Relaxed structures: TaFe2Al

One point defect at a time was put into TaFe2Al: Al vacancy; Ta-on-Al antisite. The perfect cell has 32 atoms. Its lattice was held, and the atoms relaxed.

TaFe2Al (P4/mmm), relaxed in r2SCAN+rVV10:
{"group": "P4/mmm", "cell": {"a": 4.109, "c": 2.983}, "sites": [["Al", "1c", 0.5, 0.5, 0], ["Fe", "2e", 0, 0.5, 0.5], ["Ta", "1a", 0, 0, 0]]}

A neutral Al vacancy in TaFe2Al (P4/mmm), 32-atom cell, relaxed in r2SCAN:
{"group": "I4/mmm", "cell": {"a": 8.236, "c": 11.959}, "sites": [["Al", "2b", 0, 0, 0.5], ["Al", "4c", 0, 0.5, 0], ["Al", "4d", 0, 0.5, 0.25], ["Al", "4e", 0, 0, 0.2494], ["Fe", "16n", 0, 0.2498, 0.3764], ["Fe", "16n", 0, 0.2508, 0.1271], ["Ta", "8f", 0.25, 0.25, 0.25], ["Ta", "8h", 0.244, 0.244, 0]]}

A neutral Al vacancy in TaFe2Al (P4/mmm), 32-atom cell, relaxed in PBEsol:
{"group": "I4/mmm", "cell": {"a": 8.192, "c": 11.958}, "sites": [["Al", "2a", 0, 0, 0], ["Al", "4c", 0, 0.5, 0], ["Al", "4d", 0, 0.5, 0.25], ["Al", "4e", 0, 0, 0.2506], ["Fe", "16n", 0, 0.2498, 0.1234], ["Fe", "16n", 0, 0.2503, 0.3731], ["Ta", "8f", 0.25, 0.25, 0.25], ["Ta", "8h", 0.2437, 0.2437, 0.5]]}

A neutral Al vacancy in TaFe2Al (P4/mmm), 32-atom cell, relaxed in r2SCAN+rVV10:
{"group": "I4/mmm", "cell": {"a": 8.218, "c": 11.931}, "sites": [["Al", "2a", 0, 0, 0], ["Al", "4c", 0, 0.5, 0], ["Al", "4d", 0, 0.5, 0.25], ["Al", "4e", 0, 0, 0.2507], ["Fe", "16n", 0, 0.2498, 0.1236], ["Fe", "16n", 0, 0.2507, 0.3729], ["Ta", "8f", 0.25, 0.25, 0.25], ["Ta", "8h", 0.2439, 0.2439, 0.5]]}

A neutral Ta-on-Al antisite in TaFe2Al (P4/mmm), 32-atom cell, spin-polarized, relaxed in r2SCAN:
{"group": "I4/mmm", "cell": {"a": 8.236, "c": 11.959}, "sites": [["Al", "2b", 0, 0, 0.5], ["Al", "4c", 0, 0.5, 0], ["Al", "4d", 0, 0.5, 0.25], ["Al", "4e", 0, 0, 0.2508], ["Fe", "16n", 0, 0.25, 0.3741], ["Fe", "16n", 0, 0.2509, 0.124], ["Ta", "2a", 0, 0, 0], ["Ta", "8f", 0.25, 0.25, 0.25], ["Ta", "8h", 0.2441, 0.2441, 0.5]]}

A neutral Ta-on-Al antisite in TaFe2Al (P4/mmm), 32-atom cell, spin-polarized, relaxed in PBEsol (doubtful):
{"group": "I4/mmm", "cell": {"a": 8.192, "c": 11.958}, "sites": [["Al", "2a", 0, 0, 0], ["Al", "4c", 0, 0.5, 0], ["Al", "4d", 0, 0.5, 0.25], ["Al", "4e", 0, 0, 0.25], ["Fe", "16n", 0, 0.2501, 0.126], ["Fe", "16n", 0, 0.2512, 0.3759], ["Ta", "2b", 0, 0, 0.5], ["Ta", "8f", 0.25, 0.25, 0.25], ["Ta", "8h", 0.2443, 0.2443, 0]]}

A neutral Ta-on-Al antisite in TaFe2Al (P4/mmm), 32-atom cell, spin-polarized, relaxed in r2SCAN+rVV10:
{"group": "I4/mmm", "cell": {"a": 8.218, "c": 11.931}, "sites": [["Al", "2a", 0, 0, 0], ["Al", "4c", 0, 0.5, 0], ["Al", "4d", 0, 0.5, 0.25], ["Al", "4e", 0, 0, 0.2492], ["Fe", "16n", 0, 0.2501, 0.1259], ["Fe", "16n", 0, 0.251, 0.376], ["Ta", "2b", 0, 0, 0.5], ["Ta", "8f", 0.25, 0.25, 0.25], ["Ta", "8h", 0.2441, 0.2441, 0]]}
